Hf2ZrO (C2)

This crystal was built from Zr3O (P6322) by replacing 66.7% of the Zr by Hf in an ordered pattern.

Structure relaxed by r2SCAN in the program VASP. Relaxed separately: PBEsol (VASP), the machine-learned potential MACE-MPA-0 and SG4 (VASP).

Computing times, on virtual CPUs of a shared AMD EPYC server
Method | k-points | One run
r2SCAN (VASP) | 7×7×7 | 3.3 min on 6 CPUs
PBEsol (VASP) | 7×7×7 | 3.7 min on 2 CPUs
SG4 (VASP) | 7×7×7 | 3.2 min on 2 CPUs
LAK (VASP) | 7×7×7 | 4.7 min on 6 CPUs
MACE-MPA-0 | n/a | under 1 s on 1 CPU
One run is the wall time to compute the 8-atom cell from scratch, at fixed geometry with those k-points, plus any analysis of its bands, orbitals and charges, which differs between methods.

SG4 is a GGA for solids, built on the semiclassical atom's expansion to fourth order. The density of states is a broadened average over interpolated bands, and can be 20% or more from the value at the Fermi level itself.

Monoclinic, C2 (No. 5), with a = 5.603 Å, b = 9.650 Å, c = 5.123 Å, β = 90.6°
O 2b (0, 0.333, 1/2), 2a (0, 0.664, 0)
Hf 4c (0.341, 0.001, 0.252), 4c (0.167, 0.169, 0.751)
Zr 4c (0.331, 0.332, 0.249)

Property | r2SCAN | PBEsol | MACE-MPA-0 | SG4
Formation energy (eV/atom) | −1.518 | −1.471 | −1.439 | n/a
Volume per atom (Å³) | 17.31 | 16.91 | 17.52 | 16.97
Bulk modulus (GPa) | n/a | n/a | 170 | n/a
Density of states within 0.4 eV of E_F (states/eV per atom) | 0.54 | 0.60 | n/a | 0.59

It has no band gap in r2SCAN, and the states at the Fermi level are mainly Hf d and Zr d.

At 0 K, MACE-MPA-0 finds no imaginary vibration in a supercell of 64 atoms.